Relaxed structures: Pb2BiTaO6

In Pb2BiTaO6, every Bi atom was replaced by Ti or Sb. Each began in the structure of Pb2BiTaO6, and the atoms and the lattice relaxed within its symmetry.

Pb2BiTaO6 (Pmm2), unstable to distortion according to a learned potential, relaxed in vdW-DF-cx (SIESTA):
{"group": "Pmm2", "cell": {"a": 3.957, "b": 7.955, "c": 5.359}, "sites": [["Bi", "1c", 0.5, 0, 0.3741], ["O", "1a", 0, 0, 0.5715], ["O", "1b", 0, 0.5, 0.4745], ["O", "1c", 0.5, 0, 0.9498], ["O", "1d", 0.5, 0.5, 0.0643], ["O", "2h", 0.5, 0.2752, 0.548], ["Pb", "2g", 0, 0.2327, 0.8428], ["Ta", "1d", 0.5, 0.5, 0.4037]]}

Pb2TiTaO6 (P4/mmm), relaxed in rev-vdW-DF2 (VASP):
{"group": "P4/mmm", "cell": {"a": 4.009, "c": 8.044}, "sites": [["O", "2e", 0, 0.5, 0.5], ["O", "2f", 0, 0.5, 0], ["O", "2h", 0.5, 0.5, 0.2502], ["Pb", "2g", 0, 0, 0.2269], ["Ta", "1d", 0.5, 0.5, 0.5], ["Ti", "1c", 0.5, 0.5, 0]]}

Pb2TiTaO6 (P4/mmm), relaxed in vdW-DF-cx (SIESTA):
{"group": "P4/mmm", "cell": {"a": 4.0, "c": 8.021}, "sites": [["O", "2e", 0, 0.5, 0.5], ["O", "2f", 0, 0.5, 0], ["O", "2h", 0.5, 0.5, 0.2502], ["Pb", "2g", 0, 0, 0.229], ["Ta", "1d", 0.5, 0.5, 0.5], ["Ti", "1c", 0.5, 0.5, 0]]}

Pb2SbTaO6 (Pmm2), unstable to distortion according to a learned potential, relaxed in vdW-DF-cx (SIESTA):
{"group": "Pmm2", "cell": {"a": 3.983, "b": 8.045, "c": 5.033}, "sites": [["O", "1a", 0, 0, 0.5576], ["O", "1b", 0, 0.5, 0.4819], ["O", "1c", 0.5, 0, 0.9557], ["O", "1d", 0.5, 0.5, 0.044], ["O", "2h", 0.5, 0.2735, 0.5419], ["Pb", "2g", 0, 0.2325, 0.8526], ["Sb", "1c", 0.5, 0, 0.3858], ["Ta", "1d", 0.5, 0.5, 0.4058]]}
